Relaxed structures: C2N2Te

Hydrostatic pressure was applied to C2N2Te. The atoms and the lattice relaxed at each pressure.

C2N2Te (Cmce), at 1.5 GPa, relaxed in HSE06+D3 (VASP):
{"group": "Cmce", "cell": {"a": 9.057, "b": 6.993, "c": 12.779}, "sites": [["C", "16g", 0.1537, 0.0812, 0.6252], ["N", "16g", 0.2432, 0.0364, 0.3751], ["Te", "8f", 0, 0.1978, 0.1244]]}

C2N2Te (Cmce), at 1.5 GPa, relaxed in rVV10 (our DFT code):
{"group": "Cmce", "cell": {"a": 9.186, "b": 7.014, "c": 12.266}, "sites": [["C", "16g", 0.155, 0.0847, 0.6258], ["N", "16g", 0.2459, 0.0308, 0.3749], ["Te", "8f", 0, 0.1924, 0.1248]]}

C2N2Te (Cmce), at 1.5 GPa, relaxed in r2SCAN+D3(BJ) (our DFT code):
{"group": "Cmce", "cell": {"a": 9.111, "b": 6.946, "c": 12.367}, "sites": [["C", "16g", 0.1534, 0.0701, 0.6261], ["N", "16g", 0.2424, 0.0482, 0.3748], ["Te", "8f", 0, 0.2075, 0.1252]]}

C2N2Te (Cmce), at 3 GPa, relaxed in HSE06+D3 (VASP):
{"group": "Cmce", "cell": {"a": 9.031, "b": 6.803, "c": 12.241}, "sites": [["C", "16g", 0.1529, 0.0677, 0.626], ["N", "16g", 0.2432, 0.0522, 0.3749], ["Te", "8f", 0, 0.2044, 0.1248]]}

C2N2Te (Cmce), at 3 GPa, relaxed in rVV10 (our DFT code):
{"group": "Cmce", "cell": {"a": 9.202, "b": 6.798, "c": 11.845}, "sites": [["C", "16g", 0.1537, 0.0689, 0.6267], ["N", "16g", 0.2461, 0.0477, 0.3751], ["Te", "8f", 0, 0.2009, 0.1249]]}

C2N2Te (Cmce), at 3 GPa, relaxed in r2SCAN+D3(BJ) (our DFT code):
{"group": "Cmce", "cell": {"a": 9.091, "b": 6.758, "c": 11.907}, "sites": [["C", "16g", 0.1526, 0.0567, 0.6269], ["N", "16g", 0.2428, 0.0634, 0.3752], ["Te", "8f", 0, 0.2142, 0.1255]]}

C2N2Te (Cmce), at 4.5 GPa, relaxed in HSE06+D3 (VASP):
{"group": "Cmce", "cell": {"a": 9.019, "b": 6.657, "c": 11.83}, "sites": [["C", "16g", 0.1523, 0.0639, 0.6266], ["N", "16g", 0.2436, 0.0571, 0.3751], ["Te", "8f", 0, 0.2029, 0.1249]]}

C2N2Te (Cmce), at 4.5 GPa, relaxed in rVV10 (our DFT code):
{"group": "Cmce", "cell": {"a": 9.245, "b": 6.59, "c": 11.551}, "sites": [["C", "16g", 0.1525, 0.0514, 0.6277], ["N", "16g", 0.2471, 0.0643, 0.3759], ["Te", "8f", 0, 0.2112, 0.1251]]}

C2N2Te (Cmce), at 4.5 GPa, relaxed in r2SCAN+D3(BJ) (our DFT code):
{"group": "Cmce", "cell": {"a": 9.101, "b": 6.579, "c": 11.587}, "sites": [["C", "16g", 0.1518, 0.0398, 0.6277], ["N", "16g", 0.2438, 0.0804, 0.3761], ["Te", "8f", 0, 0.2245, 0.1259]]}
